Relaxed structures: Mg3Y3PdAuCu

One point defect at a time was put into Mg3Y3PdAuCu: Y-on-Mg antisite; Au interstitial. The perfect cell has 27 atoms. Its lattice was held, and the atoms relaxed.

Mg3Y3PdAuCu (P3), relaxed in r2SCAN:
{"group": "P3", "cell": {"a": 7.603, "c": 3.932}, "sites": [["Au", "1c", "2/3", "1/3", 0.4997], ["Cu", "1b", "1/3", "2/3", 0.0004], ["Mg", "3d", 0.092, 0.665, 0.5001], ["Pd", "1a", 0, 0, 0.4996], ["Y", "3d", 0.3267, 0.0767, 0]]}

Mg3Y3PdAuCu (P3), relaxed in PBEsol:
{"group": "P3", "cell": {"a": 7.521, "c": 3.905}, "sites": [["Au", "1c", "2/3", "1/3", 0.5003], ["Cu", "1b", "1/3", "2/3", 0.9994], ["Mg", "3d", 0.0901, 0.4247, 0.4999], ["Pd", "1a", 0, 0, 0.5004], ["Y", "3d", 0.326, 0.2505, 0.0001]]}

A neutral Y-on-Mg antisite in Mg3Y3PdAuCu (P3), 27-atom cell, relaxed in r2SCAN:
27
Lattice="3.8013 -6.584 -3.9324 -7.6025 0 -3.9324 3.8013 6.584 -3.9324" pbc="T T T"
Pd -0.013 -0.016 -9.86
Y 0.692 -2.141 -7.868
Cu 3.784 -2.14 -7.878
Y -2.113 0.509 -7.886
Y 5.413 0.479 -7.877
Y 1.549 1.623 -7.901
Y -2.344 -4.807 -7.779
Cu 0.064 4.282 -7.835
Y -3.24 4.353 -7.805
Mg -0.901 5.985 -6.001
Au 0.021 -4.405 -5.946
Mg -4.755 -3.812 -5.887
Mg 2.882 -3.758 -5.921
Mg -1.943 -2.199 -5.907
Mg 5.612 -2.19 -5.89
Pd 0.021 -0.004 -5.894
Au -3.809 2.192 -5.851
Au 3.803 2.178 -5.897
Mg -0.942 2.822 -5.891
Mg 1.843 4.395 -5.899
Y -4.75 -0.597 -5.838
Mg 2.89 -0.583 -5.838
Y 0.607 -2.237 -3.992
Y 1.485 1.764 -3.995
Cu 3.788 -2.22 -3.946
Y -2.075 0.531 -3.902
Pd 0.035 -0.003 -1.947

A neutral Y-on-Mg antisite in Mg3Y3PdAuCu (P3), 27-atom cell, relaxed in PBEsol:
27
Lattice="3.7603 -6.513 -3.905 -7.5206 0 -3.905 3.7603 6.513 -3.905" pbc="T T T"
Pd -0.016 -0.011 -9.786
Y 0.686 -2.11 -7.815
Cu 3.745 -2.121 -7.826
Y -2.103 0.499 -7.832
Y 5.351 0.475 -7.824
Y 1.524 1.617 -7.844
Cu 0.059 4.243 -7.772
Y -2.323 -4.766 -7.733
Y -3.189 4.317 -7.75
Au 0.016 -4.351 -5.905
Mg 2.844 -3.733 -5.885
Mg -1.91 -2.176 -5.868
Mg 5.567 -2.166 -5.855
Pd 0.018 0 -5.857
Au 3.76 2.16 -5.857
Mg -0.903 5.934 -5.945
Mg -4.706 -3.78 -5.846
Y -4.687 -0.598 -5.799
Mg 2.85 -0.567 -5.811
Au -3.767 2.172 -5.81
Mg -0.935 2.771 -5.844
Mg 1.841 4.346 -5.848
Y 0.613 -2.198 -3.961
Y 1.468 1.732 -3.961
Cu 3.749 -2.199 -3.924
Y -2.063 0.512 -3.871
Pd 0.033 -0.004 -1.934

A neutral Au interstitial in Mg3Y3PdAuCu (P3), 27-atom cell, relaxed in r2SCAN:
28
Lattice="3.8013 -6.584 -3.9324 -7.6025 0 -3.9324 3.8013 6.584 -3.9324" pbc="T T T"
Pd -0.182 -0.078 -9.785
Mg -1.052 2.7 -9.759
Y -2.638 -5.326 -7.884
Cu -1.503 -3.032 -7.861
Y 0.822 -2.024 -7.875
Y 5.215 0.526 -7.945
Y 1.421 1.595 -7.854
Y -3.259 4.308 -7.875
Y -2.308 0.417 -7.807
Cu -0.211 4.358 -7.819
Mg 5.487 -2.155 -6.134
Au -0.182 -4.364 -5.974
Mg 2.778 -3.822 -5.973
Mg -4.841 -0.647 -5.87
Mg 2.835 -0.597 -5.907
Pd -0.091 -0.034 -5.858
Au 3.682 2.146 -5.894
Mg -1.043 2.738 -5.921
Mg 1.728 4.352 -5.948
Mg -0.991 5.989 -5.942
Au -3.984 2.164 -5.845
Mg -2.112 -2.15 -5.641
Y 1.396 1.584 -3.96
Cu -0.103 4.373 -4.025
Au 3.643 -2.262 -3.92
Y 0.611 -2.219 -3.937
Y -2.368 0.565 -3.928
Pd -0.175 -0.087 -2.072

A neutral Au interstitial in Mg3Y3PdAuCu (P3), 27-atom cell, relaxed in PBEsol:
28
Lattice="3.7603 -6.513 -3.905 -7.5206 0 -3.905 3.7603 6.513 -3.905" pbc="T T T"
Pd -0.176 -0.083 -9.711
Mg -1.051 2.651 -9.682
Y 5.161 0.52 -7.896
Y -2.621 -5.251 -7.828
Cu -1.477 -2.976 -7.814
Y 0.834 -1.996 -7.815
Y 1.4 1.578 -7.795
Y -3.217 4.272 -7.819
Cu -0.213 4.306 -7.759
Y -2.282 0.392 -7.745
Mg 5.439 -2.127 -6.109
Au -0.178 -4.317 -5.939
Mg 2.741 -3.799 -5.943
Mg 2.799 -0.575 -5.862
Mg -1.042 2.689 -5.876
Mg 1.724 4.303 -5.907
Mg -0.993 5.945 -5.905
Mg -4.804 -0.625 -5.827
Pd -0.089 -0.039 -5.813
Au -3.938 2.143 -5.804
Au 3.645 2.124 -5.848
Mg -2.08 -2.134 -5.589
Cu -0.1 4.334 -4.006
Y 0.609 -2.198 -3.91
Au 3.595 -2.246 -3.891
Y -2.346 0.543 -3.903
Y 1.38 1.571 -3.932
Pd -0.173 -0.086 -2.063
